Relaxed structures: Ca6As3O2

In Ca6As3O2, one As atom in 9 (8-fold site) was replaced by P, Ge or Sb. All runs used one cell of 33 atoms, in which the atoms and the lattice relaxed.

Ca6As3O2 (Fmmm), relaxed in r2SCAN:
{"group": "Fmmm", "cell": {"a": 6.478, "b": 6.479, "c": 23.469}, "sites": [["As", "4a", 0, 0, 0], ["As", "8i", 0, 0, 0.1757], ["Ca", "8i", 0, 0, 0.3038], ["Ca", "16j", 0.25, 0.25, 0.083], ["O", "8i", 0, 0, 0.3996]]}

P substituting for As (8-fold site) in Ca6As3O2 (Fmmm), 1 in 9, relaxed in r2SCAN:
{"group": "Fmmm", "cell": {"a": 6.47, "b": 19.406, "c": 23.401}, "sites": [["As", "8h", 0, 0.1668, 0.5], ["As", "8i", 0, 0, 0.1758], ["As", "16m", 0, 0.1665, 0.3245], ["Ca", "8i", 0, 0, 0.3043], ["Ca", "16j", 0.25, 0.25, 0.0831], ["Ca", "16m", 0, 0.1659, 0.1961], ["Ca", "32p", 0.2482, 0.0826, 0.0817], ["O", "8i", 0, 0, 0.4006], ["O", "16m", 0, 0.1664, 0.1], ["P", "4a", 0, 0, 0]]}

Ge substituting for As (8-fold site) in Ca6As3O2 (Fmmm), 1 in 9, relaxed in r2SCAN:
{"group": "Fmmm", "cell": {"a": 6.495, "b": 19.472, "c": 23.502}, "sites": [["As", "8h", 0, 0.1652, 0.5], ["As", "8i", 0, 0, 0.1727], ["As", "16m", 0, 0.1668, 0.3237], ["Ca", "8i", 0, 0, 0.302], ["Ca", "16j", 0.25, 0.25, 0.0835], ["Ca", "16m", 0, 0.1687, 0.197], ["Ca", "32p", 0.2454, 0.0851, 0.4135], ["Ge", "4a", 0, 0, 0], ["O", "8i", 0, 0, 0.3975], ["O", "16m", 0, 0.1671, 0.1008]]}

Sb substituting for As (8-fold site) in Ca6As3O2 (Fmmm), 1 in 9, relaxed in r2SCAN:
{"group": "Fmmm", "cell": {"a": 6.498, "b": 19.49, "c": 23.725}, "sites": [["As", "8h", 0, 0.166, 0.5], ["As", "8i", 0, 0, 0.1757], ["As", "16m", 0, 0.1674, 0.3234], ["Ca", "8i", 0, 0, 0.302], ["Ca", "16j", 0.25, 0.25, 0.0829], ["Ca", "16m", 0, 0.1689, 0.1968], ["Ca", "32p", 0.2456, 0.0851, 0.4129], ["O", "8i", 0, 0, 0.3965], ["O", "16m", 0, 0.1674, 0.1018], ["Sb", "4a", 0, 0, 0]]}
